Relaxed structures: Sc4CSeS

In Sc4CSeS, a fraction x of the Se atoms was replaced by Te. Every composition used one cell of 14 atoms with 2 of these sites, and the atoms and the lattice relaxed.

Sc4CSeS (Imma), relaxed in r2SCAN (VASP):
{"group": "Imma", "cell": {"a": 7.175, "b": 10.333, "c": 7.415}, "sites": [["C", "4c", 0.25, 0.25, 0.25], ["S", "4a", 0, 0, 0], ["Sc", "4e", 0, 0.25, 0.0388], ["Sc", "4e", 0, 0.25, 0.457], ["Sc", "8g", 0.25, 0.0305, 0.25], ["Se", "4b", 0, 0, 0.5]]}

Sc8C2TeSeS2 (C2/m), relaxed in PBEsol (Quantum ESPRESSO):
{"group": "C2/m", "cell": {"a": 12.637, "b": 7.163, "c": 7.574, "beta": 124.56}, "sites": [["C", "4f", 0.25, 0.25, 0.5], ["S", "2a", 0, 0, 0], ["S", "2d", 0, 0.5, 0.5], ["Sc", "4i", 0.2441, 0, 0.6874], ["Sc", "4i", 0.2492, 0.5, 0.7009], ["Sc", "8j", 0.0355, 0.2442, 0.2947], ["Se", "2c", 0, 0, 0.5], ["Te", "2b", 0, 0.5, 0]]}

Sc4CTeS (Imma), relaxed in PBEsol (Quantum ESPRESSO):
{"group": "Imma", "cell": {"a": 7.242, "b": 10.612, "c": 7.85}, "sites": [["C", "4c", 0.25, 0.25, 0.25], ["S", "4a", 0, 0, 0], ["Sc", "4e", 0, 0.25, 0.0568], ["Sc", "4e", 0, 0.25, 0.4311], ["Sc", "8g", 0.25, 0.0409, 0.25], ["Te", "4b", 0, 0, 0.5]]}
